Ti2Zr2Se7Te (Pm)

This crystal was modelled from Hf2Zr2Se7Te (Pm; itself made from HfSe2 by substitution) by replacing Hf by Ti.

How was it computed?
The geometry is from r2SCAN+D3(BJ) (VASP, 500 eV cutoff) under symmetry constraints. Single-point runs followed with vdW-DF2 (VASP). Values from rev-vdW-DF2 (VASP) follow a separate relaxation.

Computing times, on virtual CPUs of a shared Intel Xeon server
Method | k-points | One run
r2SCAN+D3(BJ) (VASP) | 5×9×3 | not given
r2SCAN+D3(BJ) (GPAW) | 5×9×3 | 3.8 min on 8 CPUs
rev-vdW-DF2 (VASP) | 5×9×3 | not given
vdW-DF2 (VASP) | 5×9×3 | not given
HSE06+D3(BJ) (VASP) | 3×5×2 | not given
PBEsol+DMFT (w2dynamics) | 10×6×4 | not given
One run is the wall time to compute the 12-atom cell from scratch, at fixed geometry with those k-points, plus any analysis of its bands, orbitals and charges, which differs between methods. DMFT's k-points and times are for primitive cells, which can have fewer atoms, and one run covers its bands and all the iterations of its loop.

vdW-DF2 is the second nonlocal van der Waals functional, made for molecules. The density of states is a broadened average over interpolated bands, and can be 20% or more from the value at the Fermi level itself.

What does the calculation predict?
Property | Method and value
Formation energy (eV/atom) | r2SCAN+D3(BJ) gives −1.361, rev-vdW-DF2 gives −1.187
Volume per atom (Å³) | r2SCAN+D3(BJ) gives 24.48, rev-vdW-DF2 gives 24.00
Density of states within 0.4 eV of E_F (states/eV per atom) | r2SCAN+D3(BJ) gives 0.24, rev-vdW-DF2 gives 0.32, vdW-DF2 gives 0.32

It has no band gap in r2SCAN+D3(BJ). Dynamical mean-field theory (PBEsol+DMFT in w2dynamics; U = 3.7 eV and J = 0.57 eV on Ti d; a static U of 3 eV on Se p and 2 eV on Te p) describes the paramagnet at 600 K. Such results depend on U and J, and some true Mott insulators stay metals. The paramagnet is a Fermi liquid. It has a mass enhancement of 1.1 and no large unscreened d moment.

Where are the atoms?
data_Ti2Zr2Se7Te
_symmetry_space_group_name_H-M 'Pm'
_symmetry_Int_Tables_number 6
_cell_length_a 6.403
_cell_length_b 3.694
_cell_length_c 12.417
_cell_angle_alpha 90
_cell_angle_beta 90.08
_cell_angle_gamma 90
loop_
_atom_site_label
_atom_site_fract_x
_atom_site_fract_y
_atom_site_fract_z
Se1 0.1583 0.5 0.1178
Se2 0.8471 0.5 0.875
Se3 0.1509 0.5 0.629
Se4 0.3233 0 0.3821
Se5 0.6788 0 0.1205
Se6 0.3211 0 0.8697
Se7 0.6812 0 0.6316
Zr1 0.5005 0.5 0.9947
Zr2 0.4932 0.5 0.5104
Te1 0.841 0.5 0.363
Ti1 0.0006 0 0.9969
Ti2 0.004 0 0.5094